Relaxed structures: ZnS

Biaxial strain was applied to ZnS in the (001) plane. Positive strain is tensile. The atoms and the rest of the lattice relaxed, so that the only stress is the imposed one.

ZnS (F-43m), relaxed in optB88-vdW (VASP):
{"group": "F-43m", "cell": {"a": 5.432}, "sites": [["S", "4c", 0.25, 0.25, 0.25], ["Zn", "4a", 0, 0, 0]]}

ZnS (F-43m), relaxed in TPSS (VASP):
{"group": "F-43m", "cell": {"a": 5.406}, "sites": [["S", "4c", 0.25, 0.25, 0.25], ["Zn", "4a", 0, 0, 0]]}

ZnS (F-43m), -3% biaxial strain in the (001) plane, relaxed in PBEsol (Quantum ESPRESSO) (doubtful):
{"group": "I-4m2", "cell": {"a": 3.67, "c": 5.544}, "sites": [["S", "2d", 0, 0.5, 0.75], ["Zn", "2a", 0, 0, 0]]}

ZnS (F-43m), -3% biaxial strain in the (001) plane, relaxed in optB88-vdW (VASP):
{"group": "I-4m2", "cell": {"a": 3.726, "c": 5.625}, "sites": [["S", "2d", 0, 0.5, 0.75], ["Zn", "2a", 0, 0, 0]]}

ZnS (F-43m), -3% biaxial strain in the (001) plane, relaxed in TPSS (VASP):
{"group": "I-4m2", "cell": {"a": 3.708, "c": 5.602}, "sites": [["S", "2d", 0, 0.5, 0.75], ["Zn", "2a", 0, 0, 0]]}

ZnS (F-43m), -1.5% biaxial strain in the (001) plane, relaxed in PBEsol (Quantum ESPRESSO) (doubtful):
{"group": "I-4m2", "cell": {"a": 3.727, "c": 5.448}, "sites": [["S", "2d", 0, 0.5, 0.75], ["Zn", "2a", 0, 0, 0]]}

ZnS (F-43m), -1.5% biaxial strain in the (001) plane, relaxed in optB88-vdW (VASP):
{"group": "I-4m2", "cell": {"a": 3.784, "c": 5.529}, "sites": [["S", "2d", 0, 0.5, 0.75], ["Zn", "2a", 0, 0, 0]]}

ZnS (F-43m), -1.5% biaxial strain in the (001) plane, relaxed in TPSS (VASP):
{"group": "I-4m2", "cell": {"a": 3.766, "c": 5.507}, "sites": [["S", "2d", 0, 0.5, 0.75], ["Zn", "2a", 0, 0, 0]]}

ZnS (F-43m), +1.5% biaxial strain in the (001) plane, relaxed in PBEsol (Quantum ESPRESSO) (doubtful):
{"group": "I-4m2", "cell": {"a": 3.84, "c": 5.251}, "sites": [["S", "2d", 0, 0.5, 0.75], ["Zn", "2a", 0, 0, 0]]}

ZnS (F-43m), +1.5% biaxial strain in the (001) plane, relaxed in optB88-vdW (VASP):
{"group": "I-4m2", "cell": {"a": 3.899, "c": 5.333}, "sites": [["S", "2c", 0, 0.5, 0.25], ["Zn", "2a", 0, 0, 0]]}

ZnS (F-43m), +1.5% biaxial strain in the (001) plane, relaxed in TPSS (VASP):
{"group": "I-4m2", "cell": {"a": 3.88, "c": 5.304}, "sites": [["S", "2d", 0, 0.5, 0.75], ["Zn", "2a", 0, 0, 0]]}

ZnS (F-43m), +3% biaxial strain in the (001) plane, relaxed in PBEsol (Quantum ESPRESSO) (doubtful):
{"group": "I-4m2", "cell": {"a": 3.897, "c": 5.149}, "sites": [["S", "2d", 0, 0.5, 0.75], ["Zn", "2a", 0, 0, 0]]}

ZnS (F-43m), +3% biaxial strain in the (001) plane, relaxed in optB88-vdW (VASP):
{"group": "I-4m2", "cell": {"a": 3.957, "c": 5.231}, "sites": [["S", "2d", 0, 0.5, 0.75], ["Zn", "2a", 0, 0, 0]]}

ZnS (F-43m), +3% biaxial strain in the (001) plane, relaxed in TPSS (VASP):
{"group": "I-4m2", "cell": {"a": 3.938, "c": 5.199}, "sites": [["S", "2c", 0, 0.5, 0.25], ["Zn", "2a", 0, 0, 0]]}

ZnS (F-43m), +3% biaxial strain in the (001) plane, other dimensions held, relaxed in PBEsol (Quantum ESPRESSO) (doubtful):
{"group": "I-4m2", "cell": {"a": 3.897, "c": 5.351}, "sites": [["S", "2d", 0, 0.5, 0.75], ["Zn", "2a", 0, 0, 0]]}

ZnS (F-43m), +3% biaxial strain in the (001) plane, other dimensions held, relaxed in optB88-vdW (VASP):
{"group": "I-4m2", "cell": {"a": 3.957, "c": 5.433}, "sites": [["S", "2d", 0, 0.5, 0.75], ["Zn", "2a", 0, 0, 0]]}

ZnS (F-43m), +3% biaxial strain in the (001) plane, other dimensions held, relaxed in TPSS (VASP):
{"group": "I-4m2", "cell": {"a": 3.938, "c": 5.407}, "sites": [["S", "2c", 0, 0.5, 0.25], ["Zn", "2a", 0, 0, 0]]}
